Relaxed structures: Mo8Ni

In Mo8Ni, every Ni atom was replaced by Co, Ru or Pd. Each began in the structure of Mo8Ni, and the atoms and the lattice relaxed within its symmetry.

Mo8Ru (I4/mmm), relaxed in PBEsol:
{"group": "I4/mmm", "cell": {"a": 9.343, "c": 3.126}, "sites": [["Mo", "8h", 0.1682, 0.1682, 0.5], ["Mo", "8i", 0, 0.3313, 0], ["Ru", "2a", 0, 0, 0]]}

Mo8Pd (I4/mmm), relaxed in HSE06:
{"group": "I4/mmm", "cell": {"a": 9.387, "c": 3.155}, "sites": [["Mo", "8h", 0.1724, 0.1724, 0.5], ["Mo", "8i", 0, 0.3327, 0], ["Pd", "2a", 0, 0, 0]]}
